Relaxed structures: IrCo3Ni

Biaxial strain was applied to IrCo3Ni in the (010) plane. Positive strain is tensile. Indices refer to the conventional cell of the ordered crystal (Imm2). The atoms and the rest of the lattice relaxed, so that the only stress is the imposed one.

IrCo3Ni (Imm2), spin-polarized, relaxed in rVV10 (our DFT code):
{"group": "Imm2", "cell": {"a": 2.607, "b": 3.577, "c": 12.758}, "sites": [["Co", "2a", 0, 0, 0.0065], ["Co", "2a", 0, 0, 0.6024], ["Co", "2a", 0, 0, 0.7953], ["Ir", "2a", 0, 0, 0.3991], ["Ni", "2a", 0, 0, 0.1967]]}

IrCo3Ni (Imm2), spin-polarized, relaxed in r2SCAN (our DFT code):
{"group": "Imm2", "cell": {"a": 2.6, "b": 3.496, "c": 12.73}, "sites": [["Co", "2a", 0, 0, 0.0078], ["Co", "2a", 0, 0, 0.6023], ["Co", "2a", 0, 0, 0.794], ["Ir", "2a", 0, 0, 0.3989], ["Ni", "2a", 0, 0, 0.197]]}

IrCo3Ni (Imm2), -2% biaxial strain in the (010) plane, spin-polarized, relaxed in PBEsol (VASP):
{"group": "Imm2", "cell": {"a": 2.502, "b": 3.579, "c": 12.224}, "sites": [["Co", "2a", 0, 0, 0.0049], ["Co", "2a", 0, 0, 0.6031], ["Co", "2a", 0, 0, 0.7963], ["Ir", "2a", 0, 0, 0.3994], ["Ni", "2a", 0, 0, 0.1962]]}

IrCo3Ni (Imm2), -2% biaxial strain in the (010) plane, spin-polarized, relaxed in rVV10 (our DFT code):
{"group": "Imm2", "cell": {"a": 2.555, "b": 3.656, "c": 12.503}, "sites": [["Co", "2a", 0, 0, 0.0053], ["Co", "2a", 0, 0, 0.6031], ["Co", "2a", 0, 0, 0.7959], ["Ir", "2a", 0, 0, 0.3994], ["Ni", "2a", 0, 0, 0.1963]]}

IrCo3Ni (Imm2), -2% biaxial strain in the (010) plane, spin-polarized, relaxed in r2SCAN (our DFT code):
{"group": "Imm2", "cell": {"a": 2.547, "b": 3.598, "c": 12.474}, "sites": [["Co", "2a", 0, 0, 0.0063], ["Co", "2a", 0, 0, 0.6034], ["Co", "2a", 0, 0, 0.7945], ["Ir", "2a", 0, 0, 0.3994], ["Ni", "2a", 0, 0, 0.1963]]}

IrCo3Ni (Imm2), -1% biaxial strain in the (010) plane, spin-polarized, relaxed in PBEsol (VASP):
{"group": "Imm2", "cell": {"a": 2.528, "b": 3.54, "c": 12.349}, "sites": [["Co", "2a", 0, 0, 0.0055], ["Co", "2a", 0, 0, 0.6027], ["Co", "2a", 0, 0, 0.7961], ["Ir", "2a", 0, 0, 0.3993], ["Ni", "2a", 0, 0, 0.1964]]}

IrCo3Ni (Imm2), -1% biaxial strain in the (010) plane, spin-polarized, relaxed in rVV10 (our DFT code):
{"group": "Imm2", "cell": {"a": 2.581, "b": 3.616, "c": 12.631}, "sites": [["Co", "2a", 0, 0, 0.0059], ["Co", "2a", 0, 0, 0.6028], ["Co", "2a", 0, 0, 0.7956], ["Ir", "2a", 0, 0, 0.3993], ["Ni", "2a", 0, 0, 0.1965]]}

IrCo3Ni (Imm2), -1% biaxial strain in the (010) plane, spin-polarized, relaxed in r2SCAN (our DFT code):
{"group": "Imm2", "cell": {"a": 2.573, "b": 3.546, "c": 12.601}, "sites": [["Co", "2a", 0, 0, 0.0071], ["Co", "2a", 0, 0, 0.6027], ["Co", "2a", 0, 0, 0.7944], ["Ir", "2a", 0, 0, 0.399], ["Ni", "2a", 0, 0, 0.1967]]}

IrCo3Ni (Imm2), +1% biaxial strain in the (010) plane, spin-polarized, relaxed in PBEsol (VASP):
{"group": "Imm2", "cell": {"a": 2.579, "b": 3.465, "c": 12.599}, "sites": [["Co", "2a", 0, 0, 0.0068], ["Co", "2a", 0, 0, 0.6019], ["Co", "2a", 0, 0, 0.7955], ["Ir", "2a", 0, 0, 0.399], ["Ni", "2a", 0, 0, 0.1968]]}

IrCo3Ni (Imm2), +1% biaxial strain in the (010) plane, spin-polarized, relaxed in rVV10 (our DFT code):
{"group": "Imm2", "cell": {"a": 2.633, "b": 3.537, "c": 12.886}, "sites": [["Co", "2a", 0, 0, 0.0073], ["Co", "2a", 0, 0, 0.602], ["Co", "2a", 0, 0, 0.7949], ["Ir", "2a", 0, 0, 0.399], ["Ni", "2a", 0, 0, 0.1968]]}

IrCo3Ni (Imm2), +1% biaxial strain in the (010) plane, spin-polarized, relaxed in r2SCAN (our DFT code):
{"group": "Imm2", "cell": {"a": 2.625, "b": 3.447, "c": 12.856}, "sites": [["Co", "2a", 0, 0, 0.0085], ["Co", "2a", 0, 0, 0.602], ["Co", "2a", 0, 0, 0.7934], ["Ir", "2a", 0, 0, 0.3989], ["Ni", "2a", 0, 0, 0.1972]]}

IrCo3Ni (Imm2), +2% biaxial strain in the (010) plane, spin-polarized, relaxed in PBEsol (VASP):
{"group": "Imm2", "cell": {"a": 2.604, "b": 3.425, "c": 12.723}, "sites": [["Co", "2a", 0, 0, 0.0075], ["Co", "2a", 0, 0, 0.6016], ["Co", "2a", 0, 0, 0.7951], ["Ir", "2a", 0, 0, 0.3988], ["Ni", "2a", 0, 0, 0.1969]]}

IrCo3Ni (Imm2), +2% biaxial strain in the (010) plane, spin-polarized, relaxed in rVV10 (our DFT code):
{"group": "Imm2", "cell": {"a": 2.659, "b": 3.494, "c": 13.014}, "sites": [["Co", "2a", 0, 0, 0.0081], ["Co", "2a", 0, 0, 0.6017], ["Co", "2a", 0, 0, 0.7945], ["Ir", "2a", 0, 0, 0.3988], ["Ni", "2a", 0, 0, 0.1969]]}

IrCo3Ni (Imm2), +2% biaxial strain in the (010) plane, spin-polarized, relaxed in r2SCAN (our DFT code):
{"group": "Imm2", "cell": {"a": 2.651, "b": 3.395, "c": 12.983}, "sites": [["Co", "2a", 0, 0, 0.0092], ["Co", "2a", 0, 0, 0.6017], ["Co", "2a", 0, 0, 0.7928], ["Ir", "2a", 0, 0, 0.3989], ["Ni", "2a", 0, 0, 0.1973]]}

IrCo3Ni (Imm2), +2% biaxial strain in the (010) plane, other dimensions held, spin-polarized, relaxed in PBEsol (VASP):
{"group": "Imm2", "cell": {"a": 2.604, "b": 3.503, "c": 12.723}, "sites": [["Co", "2a", 0, 0, 0.0065], ["Co", "2a", 0, 0, 0.6018], ["Co", "2a", 0, 0, 0.7959], ["Ir", "2a", 0, 0, 0.3989], ["Ni", "2a", 0, 0, 0.1968]]}

IrCo3Ni (Imm2), +2% biaxial strain in the (010) plane, other dimensions held, spin-polarized, relaxed in rVV10 (our DFT code):
{"group": "Imm2", "cell": {"a": 2.659, "b": 3.577, "c": 13.014}, "sites": [["Co", "2a", 0, 0, 0.0071], ["Co", "2a", 0, 0, 0.6019], ["Co", "2a", 0, 0, 0.7952], ["Ir", "2a", 0, 0, 0.3989], ["Ni", "2a", 0, 0, 0.1968]]}

IrCo3Ni (Imm2), +2% biaxial strain in the (010) plane, other dimensions held, spin-polarized, relaxed in r2SCAN (our DFT code):
{"group": "Imm2", "cell": {"a": 2.651, "b": 3.498, "c": 12.983}, "sites": [["Co", "2a", 0, 0, 0.0078], ["Co", "2a", 0, 0, 0.6016], ["Co", "2a", 0, 0, 0.7942], ["Ir", "2a", 0, 0, 0.3991], ["Ni", "2a", 0, 0, 0.1973]]}
